Trigonal Sn5Ge3Pb4 from first principles

This crystal was modelled from Sn5Ge3Si4 (P3m1; itself made from Si by substitution) by replacing Si by Pb.

PBEsol: plane-wave DFT (GPAW), gave the structure
MACE-MPA-0: machine-learned potential, relaxed for itself

Computing times, on virtual CPUs of a shared server
Method | k-points | One run
PBEsol (GPAW) | 8×8×2 | 2.5 min on 8 CPUs
MACE-MPA-0 | n/a | under 1 s on 1 CPU
One run is the wall time to compute the 12-atom cell from scratch, at fixed geometry with those k-points, plus any analysis of its bands, orbitals and charges, which differs between methods.

The density of states is a broadened average over interpolated bands, and can be 20% or more from the value at the Fermi level itself.

Property | PBEsol | MACE-MPA-0
Formation energy (eV/atom) | 0.216 | 0.186
Volume per atom (Å³) | 33.42 | 34.71
Bulk modulus (GPa) | n/a | 33
Density of states within 0.4 eV of E_F (states/eV per atom) | 0.25 | n/a

It has no band gap in PBEsol.

At 0 K, MACE-MPA-0 finds a vibration that is very soft or unstable. In PBEsol it is unstable against its elements.

Trigonal, P3m1 (No. 156), with a = 4.531 Å, c = 22.555 Å
Pb 1a (0, 0, 0.3601), 1a (0, 0, 0.4909), 1a (0, 0, 0.8053), 1b (1/3, 2/3, 0.9648)
Ge 1b (1/3, 2/3, 0.6598), 1a (0, 0, 0.6830), 1b (1/3, 2/3, 0.8440)
Sn 1a (0, 0, 0.0157), 1b (1/3, 2/3, 0.1849), 1a (0, 0, 0.1403), 1b (1/3, 2/3, 0.3100), 1b (1/3, 2/3, 0.5413)